Monoclinic Ta3Nb3C5N from first principles

This crystal was derived from TaNbN2 (C2; itself made from TaN by substitution) by replacing 83.3% of the N by C in an ordered pattern.

We optimised the atoms and lattice with plane-wave PBE in VASP, keeping the symmetry. For comparison we relaxed it with the machine-learned potential PET-OMat-S.

Computing times, on virtual CPUs of a shared server
Method | k-points | One run
PBE (VASP) | 7×7×7 | not given
r2SCAN (Quantum ESPRESSO) | 7×7×7 | 16 min on 16 CPUs
PET-OMat-S | n/a | under 1 s on 1 CPU
One run is the wall time to compute the 12-atom cell from scratch, at fixed geometry with those k-points, plus any analysis of its bands, orbitals and charges, which differs between methods.

The density of states is a broadened average over interpolated bands, and can be 20% or more from the value at the Fermi level itself. The formation energy's elemental references include diamond-cubic C.

The crystal is monoclinic (C2). Its primitive cell in POSCAR format:
Ta3Nb3C5N
1.0
4.5228 -2.9697 2.7066
4.5228 -2.9697 -2.7066
0.0054 5.9488 0
N C Nb Ta
1 5 3 3
Direct
0.3996 0.6004 0
0.9944 0.4081 0.7019
0.6064 0.0079 0.8078
0.398 0.602 0.5
0.9921 0.3936 0.1922
0.5919 0.0056 0.2981
0.6673 0.6693 0.4188
0.3307 0.3327 0.5812
0.0033 0.9967 0.5
0.0193 0.9807 0
0.6663 0.6693 0.9184
0.3307 0.3337 0.0816

At 0 K, PET-OMat-S finds no imaginary vibration at the zone centre.

Property | PBE | PET-OMat-S
Formation energy (eV/atom) | −0.332 | −0.341
Volume per atom (Å³) | 12.14 | 12.21
Bulk modulus (GPa) | n/a | 262
Density of states within 0.4 eV of E_F (states/eV per atom) | 0.50 | n/a

It has no band gap in PBE, and the states at the Fermi level are mainly Nb d and Ta d.